Y2GeTiO6 (R32)

Y2GeTiO6 was built from Sc2PbZrO6 (R32; itself made from LaAlO3 by substitution) by replacing Sc by Y, then replacing Zr by Ti, then replacing Pb by Ge.

We optimised the atoms and lattice with plane-wave PBEsol in Quantum ESPRESSO, keeping the symmetry. For comparison we relaxed it with the machine-learned potential MACE-MPA-0+D3(BJ) and PW91 (VASP).

Computing times, on virtual CPUs of a shared server
Method | k-points | One run
PBEsol (Quantum ESPRESSO) | 5×5×5 | 2.4 min on 4 CPUs
PW91 (VASP) | 5×5×5 | not given
r2SCAN (VASP) | 5×5×5 | not given
MACE-MPA-0+D3(BJ) | n/a | under 1 s on 1 CPU
One run is the wall time to compute the 10-atom cell from scratch, at fixed geometry with those k-points, plus any analysis of its bands, orbitals and charges, which differs between methods.

A machine-learned potential finds that this structure, once disturbed, distorts and gains at least 221 meV per atom. In PW91, the conduction edge lies off the points of symmetry and was only roughly located, which at times puts the electron mass 10% or more off.

data_Y2GeTiO6
_symmetry_space_group_name_H-M 'R32'
_symmetry_Int_Tables_number 155
_cell_length_a 5.704
_cell_length_b 5.704
_cell_length_c 14.845
_cell_angle_alpha 90
_cell_angle_beta 90
_cell_angle_gamma 120
loop_
_atom_site_label
_atom_site_fract_x
_atom_site_fract_y
_atom_site_fract_z
O1 0 0.3645 0
O2 0 0.686 0.5
Y1 0 0 0.252
Ti1 0 0 0.5
Ge1 0 0 0

Y has 6 O at 2.18 to 2.33 Å; Ti has 3 O at 1.79 Å; Ge has 3 O at 2.08 Å.

Property | PBEsol | MACE-MPA-0+D3(BJ) | PW91
Band gap (eV) | 0.80 | n/a | 0.82
Formation energy (eV/atom) | −2.689 | −2.816 | n/a
Volume per atom (Å³) | 13.94 | 14.03 | 14.55
Harmonic-mean electron mass (m_e) | n/a | n/a | 3.810
Harmonic-mean hole mass (m_e) | 2.41 | n/a | 2.80

In PBEsol the valence edge is mainly O p and Ge s; the conduction edge is mainly Ti d.

At 0 K, MACE-MPA-0+D3(BJ) finds it unstable, with imaginary vibration at the zone centre (down to 286i cm⁻¹).